Trigonal CaIrRhO6 from first principles

This crystal was modelled from BaIrRhO6 (P312) by replacing Ba by Ca.

Our DFT code relaxed the cell in PBEsol, with our DFT code's soft PAW datasets, plane waves to 420 eV, Gaussian smearing of 0.1 eV. A copy was also relaxed with the hybrid HSE06 (our DFT code), the machine-learned potential MACE-MPA-0 and r2SCAN (our DFT code).

Computing times, on virtual CPUs of a shared AMD EPYC server
Method | k-points | One run
PBEsol (our DFT code) | 7×7×6 | 54 s on 1 CPU
r2SCAN (our DFT code) | 7×7×6 | 58 s on 1 CPU
MS-PBEl (VASP) | 7×7×6 | not given
HSE06 (our DFT code) | 7×7×6 | 1.7 min on 8 CPUs
MACE-MPA-0 | n/a | under 1 s on 1 CPU
One run is the wall time to compute the 9-atom cell from scratch, at fixed geometry with those k-points, plus any analysis of its bands, orbitals and charges, which differs between methods.

HSE06 tends to make a metal's bands too wide and its moments too large, so a GGA is often nearer to measurement. The density of states is a broadened average over interpolated bands, and can be 20% or more from the value at the Fermi level itself. Bulk CaIrRhO6 was computed with parallel spins. At its relaxed geometry under PBEsol, the lower of two antiparallel starts ends within 15 meV per magnetic atom, so the true order is left open.

data_CaIrRhO6
_symmetry_space_group_name_H-M 'P312'
_symmetry_Int_Tables_number 149
_cell_length_a 5.194
_cell_length_b 5.194
_cell_length_c 4.829
_cell_angle_alpha 90
_cell_angle_beta 90
_cell_angle_gamma 120
loop_
_atom_site_label
_atom_site_fract_x
_atom_site_fract_y
_atom_site_fract_z
O1 0.631 0.0048 0.2845
Rh1 0.3333 0.6667 0.5
Ca1 0 0 0
Ir1 0.6667 0.3333 0.5

Property | PBEsol | HSE06 | MACE-MPA-0 | r2SCAN
Formation energy (eV/atom) | −1.301 | n/a | −1.409 | −1.372
Spin moment per atom (μB) | 0.22 | 0.44 | n/a | 0.23
Volume per atom (Å³) | 12.53 | n/a | 13.43 | 12.68
Bulk modulus (GPa) | 103 | n/a | 93 | n/a
Density of states at E_F (states/eV per atom) | 0.73 | 0.22 | n/a | 0.63
Shear modulus (GPa) | 42 | n/a | 36 | n/a

It has no band gap in PBEsol, and the states at the Fermi level are mainly O p, Ir d and Rh d. It has none in HSE06 either. The hybrid HSE06 in the program VASP has no result, as it failed a test of convergence.

At 0 K, PBEsol finds no imaginary vibration at the zone centre, though r2SCAN finds it unstable, with imaginary vibration at the zone centre (down to 194i cm⁻¹).